Relaxed structures: CdSe

One point defect at a time was put into CdSe: Se vacancy; Cd vacancy; H interstitial. The perfect cell has 32 atoms. Its lattice was held, and the atoms relaxed.

A neutral Se vacancy in CdSe (F-43m), 32-atom cell, relaxed in PBEsol (GPAW):
{"group": "I-43m", "cell": {"a": 12.147}, "sites": [["Cd", "8c", 0.1018, 0.1018, 0.1018], ["Cd", "24g", 0.1256, 0.3722, 0.3722], ["Se", "6b", 0, 0, 0.5], ["Se", "24g", 0.0023, 0.2432, 0.2432]]}

A neutral Cd vacancy in CdSe (F-43m), 32-atom cell, spin-polarized, relaxed in PBEsol (GPAW):
{"group": "I-43m", "cell": {"a": 12.147}, "sites": [["Cd", "6b", 0, 0, 0.5], ["Cd", "24g", 0.0052, 0.2449, 0.7551], ["Se", "8c", 0.1139, 0.1139, 0.8861], ["Se", "24g", 0.1259, 0.374, 0.626]]}

A neutral H interstitial in CdSe (F-43m), 32-atom cell, relaxed in PBEsol (GPAW):
{"group": "R3m", "cell": {"a": 17.178, "c": 10.519}, "sites": [["Cd", "3a", 0, 0, 0.8128], ["Cd", "9b", 0.0888, 0.1776, 0.4061], ["Cd", "9b", 0.1668, 0.3335, 0.0809], ["Cd", "9b", 0.1694, 0.0847, 0.0809], ["Cd", "18c", 0.0023, 0.2527, 0.7463], ["H", "3a", 0, 0, 0.6009], ["Se", "3a", 0, 0, 0.4579], ["Se", "9b", 0.0003, 0.5002, 0.4989], ["Se", "9b", 0.0831, 0.1662, 0.1586], ["Se", "9b", 0.1721, 0.086, 0.8301], ["Se", "18c", 0.083, 0.4158, 0.164]]}
